Tetragonal Cs3RbNa4Se2Te2 from first principles

This crystal was derived from K2Na2SeTe (P4mm) by replacing K by Rb, then replacing 75% of the Rb by Cs in an ordered pattern.

We optimised the atoms and lattice with plane-wave r2SCAN in our DFT code, keeping the symmetry. We then ran the hybrid HSE06 (our DFT code) on the result. For comparison we relaxed it with PBEsol (our DFT code).

Computing times, on virtual CPUs of a shared AMD EPYC server
Method | k-points | One run
r2SCAN (our DFT code) | 4×4×4 | 85 s on 1 CPU
PBEsol (our DFT code) | 4×4×4 | 59 s on 1 CPU
LMBJ (VASP) | 4×4×4 | not given
HSE06 (our DFT code) | 2×2×2 | 56 s on 1 CPU
One run is the wall time to compute the 12-atom cell from scratch, at fixed geometry with those k-points, plus any analysis of its bands, orbitals and charges, which differs between methods.

Spin-orbit coupling is left out of the properties listed below, though the crystal holds Te.

The crystal is tetragonal (I4mm). Its primitive cell in POSCAR format:
Cs3RbNa4Se2Te2
1.0
-5.1156 5.1156 0
-5.1156 -5.1156 0
5.1156 0 8.3545
Na Cs Rb Se Te
4 3 1 2 2
Direct
0.0863 0.0833 0.6696
0.5833 0.5863 0.6696
0.5833 0.0833 0.6696
0.0863 0.5863 0.6696
0.9986 0.9986 0.9972
0.4986 0.4986 0.9972
0.1463 0.6463 0.2926
0.6574 0.1574 0.3148
0.4313 0.9313 0.8627
0.9243 0.4243 0.8486
0.2278 0.2278 0.4555
0.7278 0.7278 0.4555

Band gap (eV): r2SCAN gives 2.56, HSE06 gives 2.82, PBEsol gives 1.98
Formation energy (eV/atom): r2SCAN gives −1.266, PBEsol gives −1.053
Volume per atom (Å³): r2SCAN gives 36.44, PBEsol gives 35.19
Mean static permittivity: r2SCAN gives 8.3, PBEsol gives 9.1
Bulk modulus (GPa): PBEsol gives 18
Harmonic-mean electron mass (m_e): r2SCAN gives 0.258, PBEsol gives 0.228

In r2SCAN the gap is indirect; the valence edge is mainly Te p and Se p. LMBJ in the program VASP disagrees on the band gap, giving 3.75 eV.

At 0 K, r2SCAN finds no imaginary vibration at the zone centre.